Orthorhombic Ga3B3N4As2 from first principles

The starting structure is that of BN (P-6m2), with 1/3 of the N replaced by As and 1/2 of the B replaced by Ga in one ordered arrangement.

r2SCAN+D3(BJ): meta-GGA DFT (VASP), gave the structure
rev-vdW-DF2: plane-wave DFT (VASP), relaxed for itself

Computing times, on virtual CPUs of a shared Intel Xeon server
Method | k-points | One run
r2SCAN+D3(BJ) (VASP) | 10×10×5 | 3.7 min on 6 CPUs
rev-vdW-DF2 (VASP) | 10×10×5 | 2.3 min on 4 CPUs
r2SCAN+rVV10 (VASP) | 10×10×5 | 2.9 min on 16 CPUs
SCAN+rVV10 (VASP) | 10×10×5 | 2.1 min on 12 CPUs
HSE06+D3(BJ) (VASP) | 6×6×3 | 1.7 h on 16 CPUs
One run is the wall time to compute the 12-atom cell from scratch, at fixed geometry with those k-points, plus any analysis of its bands, orbitals and charges, which differs between methods.

A machine-learned potential finds that this structure, once disturbed, distorts and gains at least 241 meV per atom. Optical values are for the mean permittivity over polarisations, from direct transitions, broadened by 0.1 eV or more, and lack excitons, local fields and phonons. They have a k-mesh of their own (14×14×8), which can leave them a few per cent off. In tests on transparent crystals, the index at 589 nm was typically 11% too high in PBEsol and 6% too high in r2SCAN. In tests on known crystals, the index and extinction at 193 nm were typically 0.1 off, and at times 0.6. The density of states is a broadened average over interpolated bands, and can be 20% or more from the value at the Fermi level itself.

The crystal is orthorhombic, Amm2 (No. 38), with a = 6.485 Å, b = 3.070 Å, c = 16.884 Å. Its sites are B 2a (0, 0, 0.9763), 2b (1/2, 0, 0.1727), 2b (1/2, 0, 0.8012); N 2a (0, 0, 0.0575), 2b (1/2, 0, 0.2579), 2a (0, 0, 0.4402), 2b (1/2, 0, 0.8867); Ga 2a (0, 0, 0.6118), 2a (0, 0, 0.3343), 2b (1/2, 0, 0.4505); As 2b (1/2, 0, 0.6011), 2a (0, 0, 0.7432).

Property | r2SCAN+D3(BJ) | rev-vdW-DF2
Formation energy (eV/atom) | −0.040 | 0.015
Volume per atom (Å³) | 14.00 | 14.06
Reflectance at 589 nm (%) | 21.6 | 27.8
Refractive index at 589 nm | 2.71 | 3.19
Extinction coefficient at 193 nm | 1.87 | 1.80
Density of states within 0.4 eV of E_F (states/eV per atom) | 0.15 | 0.17

It has no band gap in r2SCAN+D3(BJ).